Relaxed structures: InN

Biaxial strain was applied to InN in the (110) plane. Positive strain is tensile. The atoms and the rest of the lattice relaxed, so that the only stress is the imposed one.

InN (F-43m), relaxed in HSE12s (VASP):
{"group": "F-43m", "cell": {"a": 4.968}, "sites": [["In", "4a", 0, 0, 0], ["N", "4c", 0.25, 0.25, 0.25]]}

InN (F-43m), -1.5% biaxial strain in the (110) plane, relaxed in r2SCAN (our DFT code):
{"group": "Imm2", "cell": {"a": 3.482, "b": 3.58, "c": 4.924}, "sites": [["In", "2a", 0, 0, 0.0029], ["N", "2b", 0, 0.5, 0.2471]]}

InN (F-43m), -1.5% biaxial strain in the (110) plane, relaxed in PBEsol (our DFT code):
{"group": "Imm2", "cell": {"a": 3.473, "b": 3.571, "c": 4.912}, "sites": [["In", "2a", 0, 0, 0.0029], ["N", "2b", 0, 0.5, 0.2471]]}

InN (F-43m), -3% biaxial strain in the (110) plane, relaxed in r2SCAN (our DFT code):
{"group": "Imm2", "cell": {"a": 3.429, "b": 3.628, "c": 4.849}, "sites": [["In", "2a", 0, 0, 0.9938], ["N", "2b", 0, 0.5, 0.7562]]}

InN (F-43m), -3% biaxial strain in the (110) plane, relaxed in PBEsol (our DFT code):
{"group": "Imm2", "cell": {"a": 3.42, "b": 3.62, "c": 4.837}, "sites": [["In", "2a", 0, 0, 0.0063], ["N", "2b", 0, 0.5, 0.2437]]}

InN (F-43m), -3% biaxial strain in the (110) plane, relaxed in vdW-DF3-opt1 (Quantum ESPRESSO):
{"group": "Imm2", "cell": {"a": 3.426, "b": 3.626, "c": 4.845}, "sites": [["In", "2a", 0, 0, 0.9936], ["N", "2b", 0, 0.5, 0.7564]]}

InN (F-43m), -3% biaxial strain in the (110) plane, relaxed in HSE06 (our DFT code):
{"group": "Imm2", "cell": {"a": 3.415, "b": 3.611, "c": 4.83}, "sites": [["In", "2a", 0, 0, 0.994], ["N", "2b", 0, 0.5, 0.756]]}

InN (F-43m), -3% biaxial strain in the (110) plane, relaxed in HSE12s (VASP):
{"group": "Imm2", "cell": {"a": 3.406, "b": 3.6, "c": 4.816}, "sites": [["In", "2a", 0, 0, 0.994], ["N", "2b", 0, 0.5, 0.756]]}

InN (F-43m), -4.5% biaxial strain in the (110) plane, relaxed in r2SCAN (our DFT code):
{"group": "Imm2", "cell": {"a": 3.376, "b": 3.681, "c": 4.774}, "sites": [["In", "2a", 0, 0, 0.9899], ["N", "2b", 0, 0.5, 0.7601]]}

InN (F-43m), -4.5% biaxial strain in the (110) plane, relaxed in PBEsol (our DFT code):
{"group": "Imm2", "cell": {"a": 3.367, "b": 3.673, "c": 4.762}, "sites": [["In", "2a", 0, 0, 0.0103], ["N", "2b", 0, 0.5, 0.2397]]}

InN (F-43m), -4.5% biaxial strain in the (110) plane, relaxed in PBEsol+D3(BJ) (GPAW):
{"group": "Imm2", "cell": {"a": 3.342, "b": 3.651, "c": 4.726}, "sites": [["In", "2a", 0, 0, 0.9889], ["N", "2b", 0, 0.5, 0.7611]]}

InN (F-43m), -4.5% biaxial strain in the (110) plane, relaxed in vdW-DF3-opt1 (Quantum ESPRESSO):
{"group": "Imm2", "cell": {"a": 3.373, "b": 3.678, "c": 4.77}, "sites": [["In", "2a", 0, 0, 0.9897], ["N", "2b", 0, 0.5, 0.7603]]}

InN (F-43m), -4.5% biaxial strain in the (110) plane, relaxed in HSE06 (our DFT code):
{"group": "Imm2", "cell": {"a": 3.362, "b": 3.661, "c": 4.755}, "sites": [["In", "2a", 0, 0, 0.9902], ["N", "2b", 0, 0.5, 0.7598]]}

InN (F-43m), -4.5% biaxial strain in the (110) plane, relaxed in HSE12s (VASP):
{"group": "Imm2", "cell": {"a": 3.353, "b": 3.65, "c": 4.742}, "sites": [["In", "2a", 0, 0, 0.9902], ["N", "2b", 0, 0.5, 0.7598]]}

InN (F-43m), -4.5% biaxial strain in the (110) plane, other dimensions held, relaxed in r2SCAN (our DFT code):
{"group": "Imm2", "cell": {"a": 3.376, "b": 3.535, "c": 4.774}, "sites": [["In", "2a", 0, 0, 0.9942], ["N", "2b", 0, 0.5, 0.7558]]}

InN (F-43m), -4.5% biaxial strain in the (110) plane, other dimensions held, relaxed in PBEsol (our DFT code):
{"group": "Imm2", "cell": {"a": 3.367, "b": 3.526, "c": 4.762}, "sites": [["In", "2a", 0, 0, 0.0058], ["N", "2b", 0, 0.5, 0.2442]]}

InN (F-43m), -4.5% biaxial strain in the (110) plane, other dimensions held, relaxed in vdW-DF3-opt1 (Quantum ESPRESSO):
{"group": "Imm2", "cell": {"a": 3.373, "b": 3.532, "c": 4.77}, "sites": [["In", "2a", 0, 0, 0.9941], ["N", "2b", 0, 0.5, 0.7559]]}

InN (F-43m), -4.5% biaxial strain in the (110) plane, other dimensions held, relaxed in HSE06 (our DFT code):
{"group": "Imm2", "cell": {"a": 3.362, "b": 3.521, "c": 4.755}, "sites": [["In", "2a", 0, 0, 0.9944], ["N", "2b", 0, 0.5, 0.7556]]}

InN (F-43m), -4.5% biaxial strain in the (110) plane, other dimensions held, relaxed in HSE12s (VASP):
{"group": "Imm2", "cell": {"a": 3.353, "b": 3.511, "c": 4.742}, "sites": [["In", "2a", 0, 0, 0.9943], ["N", "2b", 0, 0.5, 0.7557]]}
